Relaxed structures: Fe3Al

The amount of Pd in Fe3Al was varied, by putting it in place of one Fe atom in cells of 32, 16 and 8 atoms. In each cell the atoms and the lattice relaxed.

Fe3Al (Pm-3m), spin-polarized, relaxed in rSCAN (VASP):
{"group": "Pm-3m", "cell": {"a": 3.634}, "sites": [["Al", "1a", 0, 0, 0], ["Fe", "3c", 0, 0.5, 0.5]]}

Pd substituting for Fe in Fe3Al (Pm-3m), 4.17% Pd, spin-polarized, relaxed in r2SCAN (VASP):
{"group": "P4/mmm", "cell": {"a": 7.209, "c": 7.519}, "sites": [["Al", "4j", 0.2488, 0.2488, 0], ["Al", "4k", 0.2526, 0.2526, 0.5], ["Fe", "1b", 0, 0, 0.5], ["Fe", "1c", 0.5, 0.5, 0], ["Fe", "1d", 0.5, 0.5, 0.5], ["Fe", "2e", 0, 0.5, 0.5], ["Fe", "2f", 0, 0.5, 0], ["Fe", "8s", 0, 0.2551, 0.2567], ["Fe", "8t", 0.251, 0.5, 0.2472], ["Pd", "1a", 0, 0, 0]]}

Pd substituting for Fe in Fe3Al (Pm-3m), 4.17% Pd, spin-polarized, relaxed in PBEsol (VASP):
{"group": "P4/mmm", "cell": {"a": 7.139, "c": 7.407}, "sites": [["Al", "4j", 0.2496, 0.2496, 0], ["Al", "4k", 0.2522, 0.2522, 0.5], ["Fe", "1b", 0, 0, 0.5], ["Fe", "1c", 0.5, 0.5, 0], ["Fe", "1d", 0.5, 0.5, 0.5], ["Fe", "2e", 0, 0.5, 0.5], ["Fe", "2f", 0, 0.5, 0], ["Fe", "8s", 0, 0.2557, 0.2569], ["Fe", "8t", 0.2516, 0.5, 0.2483], ["Pd", "1a", 0, 0, 0]]}

Pd substituting for Fe in Fe3Al (Pm-3m), 8.33% Pd, spin-polarized, relaxed in r2SCAN (VASP):
{"group": "I4/mmm", "cell": {"a": 7.209, "c": 7.616}, "sites": [["Al", "8h", 0.2471, 0.2471, 0.5], ["Fe", "2a", 0, 0, 0], ["Fe", "4c", 0, 0.5, 0], ["Fe", "16n", 0, 0.2541, 0.2413], ["Pd", "2b", 0, 0, 0.5]]}

Pd substituting for Fe in Fe3Al (Pm-3m), 8.33% Pd, spin-polarized, relaxed in PBEsol (VASP):
{"group": "I4/mmm", "cell": {"a": 7.134, "c": 7.504}, "sites": [["Al", "8h", 0.2485, 0.2485, 0.5], ["Fe", "2a", 0, 0, 0], ["Fe", "4c", 0, 0.5, 0], ["Fe", "16n", 0, 0.2539, 0.2424], ["Pd", "2b", 0, 0, 0.5]]}

Pd substituting for Fe in Fe3Al (Pm-3m), 16.7% Pd, spin-polarized, relaxed in r2SCAN (VASP):
{"group": "I4/mmm", "cell": {"a": 5.082, "c": 7.834}, "sites": [["Al", "4c", 0, 0.5, 0], ["Fe", "2a", 0, 0, 0], ["Fe", "8f", 0.25, 0.25, 0.25], ["Pd", "2b", 0, 0, 0.5]]}

Pd substituting for Fe in Fe3Al (Pm-3m), 16.7% Pd, spin-polarized, relaxed in PBEsol (VASP):
{"group": "I4/mmm", "cell": {"a": 5.029, "c": 7.718}, "sites": [["Al", "4c", 0, 0.5, 0], ["Fe", "2a", 0, 0, 0], ["Fe", "8f", 0.25, 0.25, 0.25], ["Pd", "2b", 0, 0, 0.5]]}

Pd substituting for Fe in Fe3Al (Pm-3m), 16.7% Pd, spin-polarized, relaxed in rSCAN (VASP):
{"group": "I4/mmm", "cell": {"a": 5.074, "c": 7.815}, "sites": [["Al", "4c", 0, 0.5, 0], ["Fe", "2a", 0, 0, 0], ["Fe", "8f", 0.25, 0.25, 0.25], ["Pd", "2b", 0, 0, 0.5]]}
